Monoclinic Cu2HgPbS3Se from first principles

Cu2HgPbS3Se was derived from Cu2HgSnS3Se (Cm) by replacing Sn by Pb, then rearranging the Cu and Hg atoms into a pattern of space group Cc.

How was it computed?
We optimised the atoms and lattice with plane-wave r2SCAN in VASP, keeping the symmetry. We then ran the hybrid HSE06 (VASP) on the result. For comparison we relaxed it with PBEsol (VASP).

Computing times, on virtual CPUs of a shared Intel Xeon server
Method | k-points | One run
r2SCAN (VASP) | 5×5×4 | not given
r2SCAN (GPAW) | 5×5×4 | 38 min on 8 CPUs
PBEsol (VASP) | 5×5×4 | not given
HSE06 (VASP) | 6×6×4 | not given
One run is the wall time to compute the 16-atom cell from scratch, at fixed geometry with those k-points, plus any analysis of its bands, orbitals and charges, which differs between methods. HSE06 (VASP) takes its exact exchange from every second k-point along each axis.

The formation energy's elemental references include the S8 molecule. HSE06 tends to make a metal's bands too wide and its moments too large, so a GGA is often nearer to measurement. The density of states is a broadened average over interpolated bands, and can be 20% or more from the value at the Fermi level itself.

Where are the atoms?
data_Cu2HgPbS3Se
_symmetry_space_group_name_H-M 'Cc'
_symmetry_Int_Tables_number 9
_cell_length_a 11.343
_cell_length_b 8.107
_cell_length_c 7.991
_cell_angle_alpha 90
_cell_angle_beta 90.28
_cell_angle_gamma 90
loop_
_atom_site_label
_atom_site_fract_x
_atom_site_fract_y
_atom_site_fract_z
S1 0.3762 0.2243 0.5278
S2 0.1426 0.0297 0.2495
S3 0.1204 0.4774 0.2522
Cu1 0.242 0.0104 0.5024
Hg1 0.2642 0.5079 0.0056
Se1 0.3759 0.2265 0.973
Pb1 0.0074 0.2407 0.7578
Cu2 0.0121 0.2409 0.2391

What is known of its stability?
At 0 K, the machine-learned potential PET-OMAD-S finds no imaginary vibration in a supercell of 64 atoms. In r2SCAN another ordering, of space group P1, lies 11 meV/atom lower.

What does the calculation predict?
Method | Formation energy (eV/atom) | Volume per atom (Å³) | Density of states within 0.4 eV of E_F (states/eV per atom)
r2SCAN | −0.285 | 22.96 | 0.38
HSE06 | n/a | n/a | 0.16
PBEsol | −0.215 | 22.40 | 0.40

It has no band gap in r2SCAN, and the states at the Fermi level are mainly Cu d and S p. It has none in HSE06 either.